Relaxed structures: Sb2Ga2SSe5

A uniaxial stress strained Sb2Ga2SSe5 along [11-20]. Positive strain is tensile. Indices refer to the conventional cell of the ordered crystal (P-3m1). The atoms and the rest of the lattice relaxed, so that the only stress is the imposed one.

Sb2Ga2SSe5 (P-3m1), -0.5% uniaxial strain along [11-20], relaxed in r2SCAN+D3(BJ) (VASP):
{"group": "C2/m", "cell": {"a": 6.613, "b": 3.793, "c": 18.846, "beta": 90.14}, "sites": [["Ga", "4i", 0.1655, 0.5, 0.5925], ["S", "2a", 0, 0, 0], ["Sb", "4i", 0.1684, 0.5, 0.0976], ["Se", "2c", 0, 0, 0.5], ["Se", "4i", 0.1637, 0.5, 0.8157], ["Se", "4i", 0.167, 0.5, 0.3431]]}

Sb2Ga2SSe5 (P-3m1), -0.5% uniaxial strain along [11-20], relaxed in rev-vdW-DF2 (VASP):
{"group": "C2/m", "cell": {"a": 6.673, "b": 3.827, "c": 18.756, "beta": 90.11}, "sites": [["Ga", "4i", 0.1654, 0.5, 0.5933], ["S", "2a", 0, 0, 0], ["Sb", "4i", 0.1682, 0.5, 0.0985], ["Se", "2c", 0, 0, 0.5], ["Se", "4i", 0.164, 0.5, 0.813], ["Se", "4i", 0.1671, 0.5, 0.3403]]}

Sb2Ga2SSe5 (P-3m1), +0.5% uniaxial strain along [11-20], relaxed in r2SCAN+D3(BJ) (VASP):
{"group": "C2/m", "cell": {"a": 6.591, "b": 3.831, "c": 18.805, "beta": 90.16}, "sites": [["Ga", "4i", 0.1677, 0.5, 0.4074], ["S", "2a", 0, 0, 0], ["Sb", "4i", 0.1648, 0.5, 0.9025], ["Se", "2c", 0, 0, 0.5], ["Se", "4i", 0.1665, 0.5, 0.6569], ["Se", "4i", 0.1698, 0.5, 0.1841]]}

Sb2Ga2SSe5 (P-3m1), +0.5% uniaxial strain along [11-20], relaxed in rev-vdW-DF2 (VASP):
{"group": "C2/m", "cell": {"a": 6.652, "b": 3.866, "c": 18.711, "beta": 90.12}, "sites": [["Ga", "4i", 0.1679, 0.5, 0.4066], ["S", "2a", 0, 0, 0], ["Sb", "4i", 0.1651, 0.5, 0.9016], ["Se", "2c", 0, 0, 0.5], ["Se", "4i", 0.1662, 0.5, 0.6597], ["Se", "4i", 0.1694, 0.5, 0.1867]]}

Sb2Ga2SSe5 (P-3m1), +1% uniaxial strain along [11-20], relaxed in r2SCAN+D3(BJ) (VASP):
{"group": "C2/m", "cell": {"a": 6.58, "b": 3.85, "c": 18.787, "beta": 90.31}, "sites": [["Ga", "4i", 0.1689, 0.5, 0.4073], ["S", "2a", 0, 0, 0], ["Sb", "4i", 0.1631, 0.5, 0.9026], ["Se", "2c", 0, 0, 0.5], ["Se", "4i", 0.1662, 0.5, 0.6569], ["Se", "4i", 0.1729, 0.5, 0.184]]}

Sb2Ga2SSe5 (P-3m1), +1% uniaxial strain along [11-20], relaxed in rev-vdW-DF2 (VASP):
{"group": "C2/m", "cell": {"a": 6.641, "b": 3.885, "c": 18.689, "beta": 90.23}, "sites": [["Ga", "4i", 0.1692, 0.5, 0.4065], ["S", "2a", 0, 0, 0], ["Sb", "4i", 0.1635, 0.5, 0.9017], ["Se", "2c", 0, 0, 0.5], ["Se", "4i", 0.1657, 0.5, 0.6598], ["Se", "4i", 0.1722, 0.5, 0.1866]]}

Sb2Ga2SSe5 (P-3m1), +1% uniaxial strain along [11-20], other dimensions held, relaxed in r2SCAN+D3(BJ) (VASP):
{"group": "C2/m", "cell": {"a": 6.602, "b": 3.85, "c": 18.824, "beta": 90.0}, "sites": [["Ga", "4i", 0.1691, 0.5, 0.4074], ["S", "2a", 0, 0, 0], ["Sb", "4i", 0.1649, 0.5, 0.9029], ["Se", "2c", 0, 0, 0.5], ["Se", "4i", 0.1648, 0.5, 0.6565], ["Se", "4i", 0.1694, 0.5, 0.1835]]}

Sb2Ga2SSe5 (P-3m1), +1% uniaxial strain along [11-20], other dimensions held, relaxed in rev-vdW-DF2 (VASP):
{"group": "C2/m", "cell": {"a": 6.663, "b": 3.885, "c": 18.733, "beta": 90.0}, "sites": [["Ga", "4i", 0.169, 0.5, 0.5934], ["S", "2a", 0, 0, 0], ["Sb", "4i", 0.1649, 0.5, 0.0981], ["Se", "2c", 0, 0, 0.5], ["Se", "4i", 0.165, 0.5, 0.3406], ["Se", "4i", 0.1694, 0.5, 0.8139]]}
